Computed properties of CaGe2Te3 (Immm)

CaGe2Te3 was modelled from CaSn2Te3 (Immm) by replacing Sn by Ge.

The geometry is from r2SCAN (VASP, 500 eV cutoff) under symmetry constraints. Single-point runs followed with the hybrid HSE06 (VASP). Values from PBEsol (VASP) and the machine-learned potential MACE-MPA-0 follow a separate relaxation.

Computing times, on virtual CPUs of a shared Intel Xeon server
Method | k-points | One run
r2SCAN (VASP) | 6×6×6 | not given
PBEsol (VASP) | 6×6×6 | not given
GLLB-SC (GPAW) | 6×6×6 | 3.8 min on 2 CPUs
TASK (GPAW) | 6×6×6 | 5.9 min on 2 CPUs
DD-RSH-CAM (VASP) | 4×4×4 | not given
HSE06 (VASP) | 4×4×4 | not given
MACE-MPA-0 | n/a | under 1 s on 1 CPU
One run is the wall time to compute the 6-atom cell from scratch, at fixed geometry with those k-points, plus any analysis of its bands, orbitals and charges, which differs between methods. One run of DD-RSH-CAM (VASP) leaves out the run for its permittivity. Semilocal runs correct the energies, forces and stresses of HSE06 (VASP) for a coarse k-mesh, and a single run's time leaves them out.

A machine-learned potential finds that this structure, once disturbed, distorts and gains at least 13 meV per atom. Spin-orbit coupling is left out of the properties listed below, though the crystal holds Te. The HSE06 k-mesh is coarse, which can put its gap about 0.05 eV off.

Property | r2SCAN | HSE06 | PBEsol | MACE-MPA-0
Band gap (eV) | 0.88 | 1.17 | 0.70 | n/a
Formation energy (eV/atom) | −0.586 | n/a | −0.560 | −0.564
Volume per atom (Å³) | 28.93 | n/a | 27.82 | 29.46
Harmonic-mean hole mass (m_e) | 0.11 | 0.12 | 0.09 | n/a
Highest TO phonon at Γ (cm⁻¹) | n/a | n/a | 227 | 194

In r2SCAN the gap is indirect; the valence edge is mainly Te p and Ge s; the conduction edge is mainly Ge p.

At 0 K, r2SCAN finds a vibration that is very soft or unstable.

The crystal is orthorhombic (Immm). Its primitive cell in extended XYZ format, in Å:
6
Lattice="-4.3264 0 0 0 6.1089 0 2.1632 -3.0545 -6.5664" pbc="T T T"
Ca 0 0 0
Ge -2.163 3.054 -2.177
Ge 0 0 -4.389
Te 0 3.054 0
Te 0 3.054 -4.239
Te -2.163 0 -2.328

Ca has 6 Te at 3.05 to 3.18 Å; Ge has 6 Te at 2.99 to 3.07 Å.